Hexagonal Sc6VTe2 from first principles

This crystal was modelled from Zr6NiTe2 (P-62m) by replacing Ni by V, then replacing Zr by Sc.

Structure relaxed by r2SCAN in the program VASP. Also run on that structure: PBE (GPAW). Relaxed separately: LDA (VASP) and the machine-learned potential PET-MAD-S 1.6.

Computing times, on virtual CPUs of a shared server
Method | k-points | One run
r2SCAN (VASP) | 5×5×9 | not given
LDA (VASP) | 5×5×9 | not given
PBE (GPAW) | 5×5×9 | 6 min on 4 CPUs
r2SCAN+rVV10 (VASP) | 5×5×9 | not given
PET-MAD-S 1.6 | n/a | under 1 s on 1 CPU
One run is the wall time to compute the 9-atom cell from scratch, at fixed geometry with those k-points, plus any analysis of its bands, orbitals and charges, which differs between methods.

The density of states is a broadened average over interpolated bands, and can be 20% or more from the value at the Fermi level itself.

The crystal is hexagonal (P-62m). Its primitive cell in POSCAR format:
Sc6VTe2
1.0
-3.8299 0 6.6336
7.6599 0 0
0 4.038 0
V Sc Te
1 6 2
Direct
0 0 0.5
0.2331 0 0
0 0.2331 0
0.7669 0.7669 0
0.6113 0 0.5
0 0.6113 0.5
0.3887 0.3887 0.5
0.3333 0.6667 0
0.6667 0.3333 0

At 0 K, PET-MAD-S 1.6 finds no imaginary vibration in a supercell of 18 atoms.

Formation energy (eV/atom): r2SCAN gives −0.623, LDA gives −0.595, PET-MAD-S 1.6 gives −0.626
Volume per atom (Å³): r2SCAN gives 22.80, LDA gives 21.07, PET-MAD-S 1.6 gives 22.62
Bulk modulus (GPa): PET-MAD-S 1.6 gives 59
Density of states within 0.4 eV of E_F (states/eV per atom): r2SCAN gives 0.67, LDA gives 0.83, PBE gives 0.81

It has no band gap in r2SCAN, and the states at the Fermi level are mainly Sc d.